Relaxed structures: In2Ga2SSe3

The amount of Pb in In2Ga2SSe3 was varied, by putting it in place of one In atom (next to 1 Ga and 3 S) in cells of 32 and 16 atoms. In each cell the atoms and the lattice relaxed.

Pb substituting for In (next to 1 Ga and 3 S) in In2Ga2SSe3 (P3m1), 12.5% Pb, spin-polarized, relaxed in PBE+D3(BJ):
{"group": "P3m1", "cell": {"a": 7.765, "c": 16.358}, "sites": [["Ga", "1a", 0, 0, 0.6519], ["Ga", "1c", "2/3", "1/3", 0.3344], ["Ga", "3d", 0.0009, 0.5005, 0.6688], ["Ga", "3d", 0.167, 0.3339, 0.3344], ["In", "1c", "2/3", "1/3", 0.1743], ["In", "3d", 0.003, 0.5015, 0.8303], ["In", "3d", 0.1669, 0.3338, 0.174], ["Pb", "1a", 0, 0, 0.8294], ["S", "1c", "2/3", "1/3", 0.9006], ["S", "3d", 0.1738, 0.3476, 0.9078], ["Se", "1a", 0, 0, 0.0908], ["Se", "1a", 0, 0, 0.4036], ["Se", "1c", "2/3", "1/3", 0.6006], ["Se", "3d", 0.1733, 0.3465, 0.5948], ["Se", "3d", 0.5001, 0.0002, 0.4041], ["Se", "3d", 0.5002, 0.0004, 0.0905]]}

Pb substituting for In (next to 1 Ga and 3 S) in In2Ga2SSe3 (P3m1), 25% Pb, relaxed in PBE+D3(BJ):
16
Lattice="1.9185 -3.323 0.113 1.9431 3.3372 -0.0624 0.4255 -0.8511 32.6804" pbc="T T T"
Se 1.784 -0.844 1.492
In 1.751 -3.032 2.929
Ga 1.717 -2.966 5.549
Se 1.714 -0.713 6.64
Se 1.66 -2.876 9.773
Ga 1.663 -0.619 10.903
Pb 2.542 -2.239 13.521
S 2.497 2.217 14.912
Se 2.45 -2.131 17.917
In 2.441 2.342 19.178
Ga 2.41 2.416 21.798
Se 2.382 -1.991 23.065
Se 2.314 2.547 26.079
Ga 2.286 -1.86 27.339
In 2.249 -1.793 29.965
S 4.162 -0.647 31.161
